Relaxed structures: Mo2C

In Mo2C, every Mo atom was replaced by V, Hf or Ta. Each began in the structure of Mo2C, and the atoms and the lattice relaxed within its symmetry.

Mo2C (Pnma), relaxed in PBEsol (GPAW):
{"group": "Pnma", "cell": {"a": 10.401, "b": 3.022, "c": 4.644}, "sites": [["C", "4c", 0.1246, 0.75, 0.9952], ["Mo", "4c", 0.0452, 0.25, 0.253], ["Mo", "4c", 0.2047, 0.25, 0.7394]]}

Mo2C (Pnma), relaxed in OFR2 (VASP):
{"group": "Pnma", "cell": {"a": 10.462, "b": 3.038, "c": 4.655}, "sites": [["C", "4c", 0.124, 0.75, 0.9944], ["Mo", "4c", 0.0457, 0.25, 0.255], ["Mo", "4c", 0.2047, 0.25, 0.7378]]}

V2C (Pnma), relaxed in OFR2 (VASP):
{"group": "Pnma", "cell": {"a": 10.029, "b": 2.846, "c": 4.503}, "sites": [["C", "4c", 0.126, 0.75, 0.9895], ["V", "4c", 0.0463, 0.25, 0.25], ["V", "4c", 0.2013, 0.25, 0.7288]]}

V2C (Pnma), relaxed in r2SCAN (VASP):
{"group": "Pnma", "cell": {"a": 10.056, "b": 2.855, "c": 4.516}, "sites": [["C", "4c", 0.1262, 0.75, 0.9891], ["V", "4c", 0.0465, 0.25, 0.2485], ["V", "4c", 0.2012, 0.25, 0.7292]]}

Hf2C (Pnma), relaxed in PBEsol (GPAW):
{"group": "Pnma", "cell": {"a": 10.616, "b": 3.288, "c": 5.497}, "sites": [["C", "4c", 0.1255, 0.75, 0.0816], ["Hf", "4c", 0.0053, 0.25, 0.2403], ["Hf", "4c", 0.2442, 0.25, 0.9106]]}

Hf2C (Pnma), relaxed in r2SCAN (VASP):
{"group": "Pnma", "cell": {"a": 10.974, "b": 3.339, "c": 5.35}, "sites": [["C", "4c", 0.1278, 0.75, 0.0352], ["Hf", "4c", 0.0269, 0.25, 0.2419], ["Hf", "4c", 0.2197, 0.25, 0.8197]]}

Ta2C (Pnma), relaxed in PBEsol (GPAW):
{"group": "Pnma", "cell": {"a": 10.849, "b": 3.059, "c": 4.921}, "sites": [["C", "4c", 0.1235, 0.75, 0.9914], ["Ta", "4c", 0.045, 0.25, 0.2499], ["Ta", "4c", 0.2046, 0.25, 0.7358]]}

Ta2C (Pnma), held on the lattice of Mo2C, relaxed in PBEsol (GPAW):
{"group": "Pnma", "cell": {"a": 10.401, "b": 3.022, "c": 4.644}, "sites": [["C", "4c", 0.1227, 0.75, 0.9934], ["Ta", "4c", 0.0442, 0.25, 0.2578], ["Ta", "4c", 0.2052, 0.25, 0.7366]]}

Ta2C (Pnma), held on the lattice of Mo2C, relaxed in r2SCAN (VASP):
{"group": "Pnma", "cell": {"a": 10.497, "b": 3.047, "c": 4.668}, "sites": [["C", "4c", 0.1224, 0.75, 0.9923], ["Ta", "4c", 0.0447, 0.25, 0.2569], ["Ta", "4c", 0.205, 0.25, 0.7356]]}
